Relaxed structures: InGa2Al3As6

In InGa2Al3As6, one Ga atom in 4 (site 1 of 2) was replaced by Si, Zn or Pb. All runs used one cell of 24 atoms, in which the atoms and the lattice relaxed.

Si substituting for Ga (site 1 of 2) in InGa2Al3As6 (Pm), 1 in 4, relaxed in PBEsol (GPAW):
24
Lattice="-8.1491 0 0 -4.0746 0.008 7.0614 -4.0746 9.9182 0.0201" pbc="T T T"
Si -4.075 0.048 0.007
As -4.075 2.466 0.012
In -10.168 6.632 1.172
In -6.13 6.632 1.172
As -10.158 9.255 1.181
As -6.14 9.255 1.181
Al -8.149 3.241 2.381
Al -4.075 3.25 2.392
As -4.075 5.718 2.441
As -8.149 5.686 2.46
Al -10.202 0.012 3.553
Al -6.097 0.012 3.553
As -10.186 2.459 3.55
As -6.112 2.459 3.55
Ga -12.224 6.6 4.729
Ga -8.149 6.605 4.721
As -8.149 9.084 4.708
As -12.224 9.11 4.764
As -10.178 5.743 5.808
As -6.12 5.743 5.808
Al -10.19 3.287 5.873
Al -6.109 3.287 5.873
Ga -4.075 0.069 7.009
As -12.224 2.545 7.06

Zn substituting for Ga (site 1 of 2) in InGa2Al3As6 (Pm), 1 in 4, relaxed in PBEsol (GPAW):
24
Lattice="-8.0818 0 0 -4.0409 -0.0129 7.0298 -4.0409 9.9909 -0.0093" pbc="T T T"
Ga -8.082 0.041 0.006
As -10.066 9.296 1.147
As -6.098 9.296 1.147
In -10.114 6.718 1.16
In -6.05 6.718 1.16
Al -4.041 3.238 2.342
Al -8.082 3.243 2.361
As -8.082 5.706 2.431
As -4.041 5.692 2.445
As -10.104 2.435 3.534
As -6.059 2.435 3.534
Al -14.119 9.959 3.514
Al -10.126 9.959 3.514
Ga -12.123 6.709 4.675
Ga -8.082 6.676 4.687
As -8.082 9.147 4.678
As -12.123 9.152 4.702
Al -10.086 3.314 5.848
Al -6.077 3.314 5.848
As -10.112 5.777 5.759
As -6.051 5.777 5.759
Zn -8.082 0.079 6.985
As -12.123 2.518 7.014
As -8.082 2.516 7.016

Pb substituting for Ga (site 1 of 2) in InGa2Al3As6 (Pm), 1 in 4, spin-polarized, relaxed in PBEsol (GPAW):
24
Lattice="-8.2089 0 0 -4.1044 0.0049 7.1361 -4.1044 10.0617 0.0159" pbc="T T T"
As -8.209 2.57 0.015
As -4.104 2.849 0.021
In -10.277 6.656 1.208
In -6.141 6.656 1.208
As -10.386 9.27 1.291
As -6.032 9.27 1.291
Al -8.209 3.292 2.423
Al -4.104 3.275 2.458
As -4.104 5.704 2.492
As -8.209 5.763 2.499
Al -6.125 0.005 3.583
Al -2.084 0.005 3.583
As -10.253 2.475 3.615
As -6.165 2.475 3.615
As -12.313 9.132 4.485
Ga -12.313 6.692 4.721
Ga -8.209 6.708 4.775
As -8.209 9.216 4.792
Al -10.291 3.409 5.936
Al -6.127 3.409 5.936
As -10.28 5.874 5.857
As -6.137 5.874 5.857
Pb -8.209 0.088 7.02
Ga -12.313 0.07 7.127
